Computed properties of AsNbO4 (Cmcm)

This crystal was built from PVO4 (Cmcm) by replacing P by As, then replacing V by Nb.

Structure relaxed by PBE in the program VASP. Also run on that structure: the hybrid HSE06 (VASP) and r2SCAN+rVV10 (VASP). Relaxed separately: the machine-learned potential CHGNet 0.3.0.

Computing times, on virtual CPUs of a shared server
Method | k-points | One run
PBE (VASP) | 5×5×4 | 3 min on 1 CPU
r2SCAN+rVV10 (VASP) | 5×5×4 | 6.1 min on 2 CPUs
HSE06 (VASP) | 3×3×2 | 6.4 min on 4 CPUs
CHGNet 0.3.0 | n/a | under 1 s on 1 CPU
One run is the wall time to compute the 12-atom cell from scratch, at fixed geometry with those k-points, plus any analysis of its bands, orbitals and charges, which differs between methods.

The cell's proportions changed by 41% as it relaxed. A machine-learned potential finds that this structure, once disturbed, distorts and gains at least 55 meV per atom. The HSE06 k-mesh misses a band edge, which was reached by a step of 0.73 eV along the PBE bands.

The crystal is orthorhombic, Cmcm (No. 63), with a = 7.106 Å, b = 7.493 Å, c = 6.207 Å. Its sites are O 8g (0.180, 0.479, 1/4), 8f (0, 0.236, 0.535); As 4c (0, 0.079, 3/4); Nb 4b (0, 1/2, 0). Nb has 6 O at 1.99 to 2.02 Å.

Band gap (eV): PBE gives 1.42, HSE06 gives 2.33, r2SCAN+rVV10 gives 1.66
Formation energy (eV/atom): PBE gives −1.964
Volume per atom (Å³): PBE gives 13.77, CHGNet 0.3.0 gives 13.57
Harmonic-mean hole mass (m_e): PBE gives 0.47
Long-wavelength refractive index: PBE gives 2.58
Highest TO phonon at Γ (cm⁻¹): PBE gives 798, CHGNet 0.3.0 gives 742

In PBE the gap is direct; the valence edge is mainly O p; the conduction edge is mainly Nb d.

At 0 K, PBE finds it unstable, with imaginary vibration at the zone centre (down to 190i cm⁻¹).